Relaxed structures: Co2Cu

Films of Co2Cu with (001) faces were cut to different thicknesses. Each has the bulk's composition, and bare surfaces. Indices refer to the conventional cell of the ordered crystal (P2/m). On the cubic axes of the simpler crystal in which Co and Cu aren't told apart, (001) is of the type {111}. The in-plane lattice was held at the bulk's, and all atoms relaxed.

The (001) surface of Co2Cu (P2/m), 6.2 Å film, spin-polarized, relaxed in PBE:
6
Lattice="4.4034 0 0 0 2.4917 0 0 0 17.1166" pbc="T T F"
Cu 2.893 1.246 6.461
Co 0.696 0 6.626
Co 2.117 0 8.558
Co 4.318 1.246 8.558
Co 3.538 0 10.49
Cu 1.34 1.246 10.655

The (001) surface of Co2Cu (P2/m), 12.3 Å film, spin-polarized, relaxed in PBE:
12
Lattice="4.4034 0 0 0 2.4917 0 0 0 23.2812" pbc="T T F"
Cu 2.888 1.246 6.454
Co 0.687 0 6.641
Co 2.123 0 8.535
Co 4.292 1.246 8.577
Co 3.572 0 10.587
Cu 1.354 1.246 10.607
Co 0.491 0 12.695
Cu 2.709 1.246 12.674
Co 1.941 0 14.746
Co 4.174 1.246 14.705
Co 3.376 0 16.64
Cu 1.176 1.246 16.828

The (001) surface of Co2Cu (P2/m), 18.5 Å film, spin-polarized, relaxed in PBE:
18
Lattice="4.4034 0 0 0 2.4917 0 0 0 29.4459" pbc="T T F"
Cu 2.886 1.246 6.45
Co 0.685 0 6.636
Co 2.12 0 8.532
Co 4.293 1.246 8.572
Co 3.57 0 10.584
Cu 1.351 1.246 10.608
Co 0.496 0 12.707
Cu 2.717 1.246 12.667
Co 1.947 0 14.723
Co 4.148 1.246 14.723
Co 3.397 0 16.739
Cu 1.176 1.246 16.779
Cu 2.542 1.246 18.838
Co 0.323 0 18.862
Co 1.773 0 20.914
Co 4.003 1.246 20.874
Co 3.208 0 22.81
Cu 1.007 1.246 22.996
